Monoclinic PdAu3Al4 from first principles

PdAu3Al4 was derived from AuAl (P21/m) by replacing 25% of the Au by Pd in an ordered pattern.

How was it computed?
We optimised the atoms and lattice with plane-wave r2SCAN in VASP, keeping the symmetry. For comparison we relaxed it with the machine-learned potential PET-OMat-S and BEEF-vdW (VASP).

Computing times, on virtual CPUs of a shared Intel Xeon server
Method | k-points | One run
r2SCAN (VASP) | 6×6×6 | 4.1 min on 16 CPUs
BEEF-vdW (VASP) | 6×6×6 | 4.9 min on 16 CPUs
PET-OMat-S | n/a | under 1 s on 1 CPU
One run is the wall time to compute the 16-atom cell from scratch, at fixed geometry with those k-points, plus any analysis of its bands, orbitals and charges, which differs between methods.

BEEF-vdW is a GGA with nonlocal correlation for dispersion forces, fitted with surface chemistry in mind. The density of states is a broadened average over interpolated bands, and can be 20% or more from the value at the Fermi level itself.

Where are the atoms?
The crystal is monoclinic (Cc). Its primitive cell in POSCAR format:
PdAu3Al4
1.0
-0.0003 7.0547 0
0.0793 -3.5274 -5.9766
-6.3439 3.5277 -0.084
Al Au Pd
8 6 2
Direct
0.5041 0.6868 0.4223
0.9989 0.6758 0.4332
0.9935 0.328 0.5802
0.5078 0.3211 0.567
0.4367 0.1789 0.067
0.9155 0.172 0.0802
0.0673 0.8132 0.9223
0.5731 0.8242 0.9332
0.2295 0.5037 0.8093
0.2781 0.4935 0.1888
0.7736 0.4878 0.1873
0.0346 0.0065 0.6888
0.5358 0.0122 0.6873
0.9758 0.9963 0.3093
0.717 0.5082 0.8119
0.4587 0.9918 0.3119

What does the calculation predict?
Formation energy (eV/atom): r2SCAN gives −0.527, PET-OMat-S gives −0.506, BEEF-vdW gives −0.425
Volume per atom (Å³): r2SCAN gives 16.72, PET-OMat-S gives 17.05, BEEF-vdW gives 17.40
Bulk modulus (GPa): PET-OMat-S gives 109
Density of states within 0.4 eV of E_F (states/eV per atom): r2SCAN gives 0.19, BEEF-vdW gives 0.23

It has no band gap in r2SCAN. The force field EAM has no result, as it relaxes the crystal to another structure.

What is known of its stability?
At 0 K, PET-OMat-S finds no imaginary vibration in a supercell of 32 atoms.